Relaxed structures: SiO2

In SiO2, one Si atom in 8 (site 1 of 2) was replaced by Al or Ag. All runs used one cell of 24 atoms, in which the atoms and the lattice relaxed.

Al substituting for Si (site 1 of 2) in SiO2 (C2/c), 1 in 8, spin-polarized, relaxed in r2SCAN (VASP):
24
Lattice="-3.5297 0.0419 6.2975 7.2091 -0.0038 0.0163 3.6014 6.254 0.0481" pbc="T T T"
Si 5.528 1.139 0.249
O 9.204 5.769 0.174
O 3.986 1.622 0.304
Si 8.31 4.447 0.501
O 4.642 4.486 1.175
O 6.33 1.633 1.567
O 8.044 4.359 2.079
O 1.458 1.597 2.838
Si 4.314 4.518 2.76
Si -0.101 1.177 2.896
O 3.388 5.815 3.086
O 3.853 0.591 3.246
O 3.501 3.209 3.166
O 5.716 4.64 3.525
Al 7.387 5.122 3.49
Si 2.874 1.804 3.61
O -0.738 1.851 4.215
O 1.014 4.599 4.879
O 2.655 1.822 5.222
Si -0.955 1.818 5.819
O 3.34 4.664 6.078
Si 1.794 5.153 6.146
O -1.856 0.522 6.203
O -1.689 3.172 6.259

Al substituting for Si (site 1 of 2) in SiO2 (C2/c), 1 in 8, spin-polarized, relaxed in PBEsol (VASP):
24
Lattice="-3.554 0.0395 6.3299 7.2472 0.0017 0.0099 3.6252 6.2881 0.0452" pbc="T T T"
O 9.27 5.802 0.148
Si 5.561 1.141 0.239
O 4.013 1.635 0.285
Si 8.362 4.481 0.496
O 4.68 4.49 1.169
O 6.35 1.639 1.573
O 8.111 4.402 2.08
Si 4.362 4.533 2.765
Si -0.116 1.175 2.913
O 1.438 1.649 2.873
O 3.433 5.84 3.09
O 3.828 0.593 3.231
O 3.524 3.226 3.173
Al 7.42 5.148 3.489
Si 2.874 1.827 3.631
O 5.752 4.645 3.56
O -0.792 1.831 4.234
O 1.032 4.653 4.892
O 2.685 1.845 5.254
Si -0.972 1.82 5.852
O 3.366 4.697 6.089
Si 1.812 5.183 6.18
O -1.874 0.527 6.274
O -1.699 3.186 6.291

Ag substituting for Si (site 1 of 2) in SiO2 (C2/c), 1 in 8, spin-polarized, relaxed in r2SCAN (VASP):
24
Lattice="-3.4894 -0.0412 6.2347 7.1747 -0.135 0.0423 3.471 6.1039 -0.0889" pbc="T T T"
Si 5.55 0.918 0.089
O 1.815 2.913 0.1
O 9.112 5.431 0.256
Si 8.212 4.125 0.565
O 4.769 4.466 1.322
O 6.286 1.569 1.381
O 7.935 3.901 2.159
O 3.691 0.562 2.557
Si -0.255 1.235 2.753
O 1.308 1.574 2.808
Si 4.181 4.503 2.812
O 3.082 5.718 2.92
O 3.423 3.125 3.129
Si 2.804 1.671 3.375
Ag 7.496 5.173 3.679
O 5.382 4.804 3.88
O -1.023 1.919 3.997
O 2.885 1.26 4.961
O 0.904 3.985 4.98
Si -0.952 1.651 5.593
O -1.774 0.249 5.855
O 3.346 4.26 5.968
O 0.553 1.415 6.13
Si 1.813 4.751 6.084

Ag substituting for Si (site 1 of 2) in SiO2 (C2/c), 1 in 8, spin-polarized, relaxed in PBEsol (VASP):
24
Lattice="-3.5134 -0.0306 6.2761 7.1832 -0.153 0.0194 3.4602 6.1062 -0.0985" pbc="T T T"
Si 5.551 0.905 0.074
O 1.796 2.91 0.081
O 9.114 5.413 0.227
Si 8.203 4.107 0.546
O 4.736 4.474 1.307
O 6.286 1.564 1.372
O 7.947 3.876 2.147
O 3.711 0.542 2.577
Si -0.261 1.236 2.769
O 1.313 1.577 2.799
Si 4.189 4.514 2.826
O 3.058 5.717 2.943
O 3.439 3.119 3.143
Si 2.809 1.659 3.395
Ag 7.463 5.134 3.664
O 5.389 4.841 3.885
O -1.032 1.946 4.009
O 2.867 1.28 4.993
O 0.846 3.973 4.997
Si -0.98 1.66 5.61
O -1.817 0.255 5.855
O 3.3 4.258 5.991
Si 1.763 4.758 6.102
O 0.52 1.416 6.178
